Relaxed structures: LiMg7

Biaxial strain was applied to LiMg7 in the (0001) plane. Positive strain is tensile. The atoms and the rest of the lattice relaxed, so that the only stress is the imposed one.

LiMg7 (P-6m2), relaxed in PBEsol (our DFT code):
{"group": "P-6m2", "cell": {"a": 6.341, "c": 5.059}, "sites": [["Li", "1a", 0, 0, 0], ["Mg", "1f", "2/3", "1/3", 0.5], ["Mg", "3j", 0.0006, 0.5003, 0], ["Mg", "3k", 0.1645, 0.329, 0.5]]}

LiMg7 (P-6m2), relaxed in AM05 (VASP):
{"group": "P-6m2", "cell": {"a": 6.346, "c": 5.062}, "sites": [["Li", "1a", 0, 0, 0], ["Mg", "1f", "2/3", "1/3", 0.5], ["Mg", "3j", 0.0004, 0.5002, 0], ["Mg", "3k", 0.1646, 0.3292, 0.5]]}

LiMg7 (P-6m2), -0.5% biaxial strain in the (0001) plane, relaxed in PBEsol (our DFT code):
{"group": "P-6m2", "cell": {"a": 6.31, "c": 5.071}, "sites": [["Li", "1a", 0, 0, 0], ["Mg", "1f", "2/3", "1/3", 0.5], ["Mg", "3j", 0.0006, 0.5003, 0], ["Mg", "3k", 0.1646, 0.3292, 0.5]]}

LiMg7 (P-6m2), -0.5% biaxial strain in the (0001) plane, relaxed in AM05 (VASP):
{"group": "P-6m2", "cell": {"a": 6.314, "c": 5.072}, "sites": [["Li", "1a", 0, 0, 0], ["Mg", "1f", "2/3", "1/3", 0.5], ["Mg", "3j", 0.0004, 0.5002, 0], ["Mg", "3k", 0.1646, 0.3292, 0.5]]}

LiMg7 (P-6m2), +0.5% biaxial strain in the (0001) plane, relaxed in PBEsol (our DFT code):
{"group": "P-6m2", "cell": {"a": 6.373, "c": 5.049}, "sites": [["Li", "1a", 0, 0, 0], ["Mg", "1f", "2/3", "1/3", 0.5], ["Mg", "3j", 0.0006, 0.5003, 0], ["Mg", "3k", 0.1645, 0.329, 0.5]]}

LiMg7 (P-6m2), +0.5% biaxial strain in the (0001) plane, relaxed in AM05 (VASP):
{"group": "P-6m2", "cell": {"a": 6.378, "c": 5.054}, "sites": [["Li", "1a", 0, 0, 0], ["Mg", "1f", "2/3", "1/3", 0.5], ["Mg", "3j", 0.0004, 0.5002, 0], ["Mg", "3k", 0.1646, 0.3291, 0.5]]}

LiMg7 (P-6m2), +1% biaxial strain in the (0001) plane, relaxed in PBEsol (our DFT code):
{"group": "P-6m2", "cell": {"a": 6.405, "c": 5.041}, "sites": [["Li", "1a", 0, 0, 0], ["Mg", "1f", "2/3", "1/3", 0.5], ["Mg", "3j", 0.0007, 0.5003, 0], ["Mg", "3k", 0.1645, 0.3289, 0.5]]}

LiMg7 (P-6m2), +1% biaxial strain in the (0001) plane, relaxed in AM05 (VASP):
{"group": "P-6m2", "cell": {"a": 6.41, "c": 5.047}, "sites": [["Li", "1a", 0, 0, 0], ["Mg", "1f", "2/3", "1/3", 0.5], ["Mg", "3j", 0.0004, 0.5002, 0], ["Mg", "3k", 0.1646, 0.3292, 0.5]]}

LiMg7 (P-6m2), +1% biaxial strain in the (0001) plane, relaxed in r2SCAN (our DFT code):
{"group": "P-6m2", "cell": {"a": 6.416, "c": 5.054}, "sites": [["Li", "1a", 0, 0, 0], ["Mg", "1f", "2/3", "1/3", 0.5], ["Mg", "3j", 0.0005, 0.5002, 0], ["Mg", "3k", 0.1647, 0.3294, 0.5]]}

LiMg7 (P-6m2), +1% biaxial strain in the (0001) plane, other dimensions held, relaxed in PBEsol (our DFT code):
{"group": "P-6m2", "cell": {"a": 6.405, "c": 5.059}, "sites": [["Li", "1a", 0, 0, 0], ["Mg", "1f", "2/3", "1/3", 0.5], ["Mg", "3j", 0.0007, 0.5003, 0], ["Mg", "3k", 0.1645, 0.329, 0.5]]}

LiMg7 (P-6m2), +1% biaxial strain in the (0001) plane, other dimensions held, relaxed in AM05 (VASP):
{"group": "P-6m2", "cell": {"a": 6.41, "c": 5.062}, "sites": [["Li", "1a", 0, 0, 0], ["Mg", "1f", "2/3", "1/3", 0.5], ["Mg", "3j", 0.0004, 0.5002, 0], ["Mg", "3k", 0.1646, 0.3293, 0.5]]}
